Relaxed structures: Cu2Al3

The outermost plane of Al on both faces of a (010) film of Cu2Al3 was replaced by Mg, In or Sn. The film has 10 atoms in its cell. They relaxed, at the in-plane lattice that an earlier step gave it.

A (010) film of Cu2Al3, about 9 Å thick ({331} on the underlying cubic axes), relaxed in PBEsol:
10
Lattice="5.8135 -0.0001 0 -0.6746 2.7183 0 0 0 20.9557" pbc="T T F"
Al 0.474 1.561 6.537
Cu 2.48 0.616 7.668
Al 4.133 2.469 8.031
Cu 0.58 1.587 9.17
Al 2.796 0.694 10.14
Al 4.721 2.615 10.815
Cu 1.125 1.722 11.786
Al 3.385 0.84 12.924
Cu 5.037 2.693 13.287
Al 1.23 1.748 14.419

A (010) film of Cu2Al3, about 9 Å thick ({331} on the underlying cubic axes), with Mg for the outermost Al, relaxed in PBEsol:
10
Lattice="5.8135 -0.0001 0 -0.6746 2.7183 0 0 0 20.8834" pbc="T T F"
Mg 0.413 1.545 6.219
Cu 2.48 0.616 7.628
Al 4.109 2.463 8.085
Cu 0.573 1.585 9.095
Al 2.773 0.688 10.095
Al 4.744 2.62 10.788
Cu 1.131 1.724 11.789
Al 3.409 0.846 12.799
Cu 5.037 2.693 13.256
Mg 1.291 1.763 14.665

A (010) film of Cu2Al3, about 9 Å thick ({331} on the underlying cubic axes), with In for the outermost Al, relaxed in PBEsol:
10
Lattice="5.8135 -0.0001 0 -0.6746 2.7183 0 0 0 20.8834" pbc="T T F"
In 0.445 1.553 6.135
Cu 2.499 0.62 7.647
Al 4.11 2.463 8.07
Cu 0.565 1.583 9.061
Al 2.751 0.683 10.116
Al 4.766 2.626 10.768
Cu 1.139 1.726 11.822
Al 3.408 0.846 12.814
Cu 5.019 2.688 13.236
In 1.259 1.755 14.748

A (010) film of Cu2Al3, about 9 Å thick ({331} on the underlying cubic axes), with Sn for the outermost Al, relaxed in PBEsol:
10
Lattice="5.8135 -0.0001 0 -0.6746 2.7183 0 0 0 20.8834" pbc="T T F"
Sn 0.667 1.608 6.054
Cu 2.629 0.653 7.7
Al 4.27 2.503 7.901
Cu 0.643 1.602 8.988
Al 2.749 0.682 10.205
Al 4.768 2.626 10.678
Cu 1.061 1.706 11.895
Al 3.248 0.806 12.982
Cu 4.888 2.656 13.183
Sn 1.037 1.7 14.83
